Cubic Cu4Zr3Pd from first principles

Cu4Zr3Pd was modelled from CuZr (Pm-3m) by replacing 25% of the Zr by Pd in an ordered pattern.

VASP relaxed the cell in PBEsol, with PBE PAW potentials (Cu, Zr_sv, Pd), a 500 eV cutoff, Gaussian smearing of 0.1 eV. A copy was also relaxed with the machine-learned potential PET-OMat-S.

Computing times, on virtual CPUs of a shared server
Method | k-points | One run
PBEsol (VASP) | 9×9×9 | 2.6 min on 1 CPU
r2SCAN (VASP) | 9×9×9 | 4.3 min on 4 CPUs
PET-OMat-S | n/a | under 1 s on 1 CPU
One run is the wall time to compute the 8-atom cell from scratch, at fixed geometry with those k-points, plus any analysis of its bands, orbitals and charges, which differs between methods.

A machine-learned potential finds that this structure, once disturbed, distorts and gains at least 49 meV per atom. The density of states is a broadened average over interpolated bands, and can be 20% or more from the value at the Fermi level itself.

Cubic, Im-3m (No. 229), with a = 6.323 Å
Cu 8c (1/4, 1/4, 1/4)
Pd 2a (0, 0, 0)
Zr 6b (0, 0, 1/2)

At 0 K, PET-OMat-S finds it unstable, with imaginary vibration at the zone centre (down to 69i cm⁻¹).

Method | Formation energy (eV/atom) | Volume per atom (Å³) | Density of states within 0.4 eV of E_F (states/eV per atom)
PBEsol | −0.102 | 15.80 | 0.89
PET-OMat-S | −0.113 | 16.39 | n/a

It has no band gap in PBEsol, and the states at the Fermi level are mainly Zr d and Cu d.